Relaxed structures: Pb2ZrTiO6

In Pb2ZrTiO6, every Pb atom was replaced by Ca or Ge. Each began in the structure of Pb2ZrTiO6, and the atoms and the lattice relaxed within its symmetry.

Ca2ZrTiO6 (Pmm2), held on the lattice of Pb2ZrTiO6, relaxed in PBEsol (VASP):
{"group": "Pmm2", "cell": {"a": 4.012, "b": 7.941, "c": 4.264}, "sites": [["Ca", "2g", 0, 0.2629, 0.1667], ["O", "1a", 0, 0, 0.4578], ["O", "1b", 0, 0.5, 0.4969], ["O", "1c", 0.5, 0, 0.0143], ["O", "1d", 0.5, 0.5, 0.9937], ["O", "2h", 0.5, 0.2622, 0.4759], ["Ti", "1d", 0.5, 0.5, 0.5789], ["Zr", "1c", 0.5, 0, 0.5536]]}
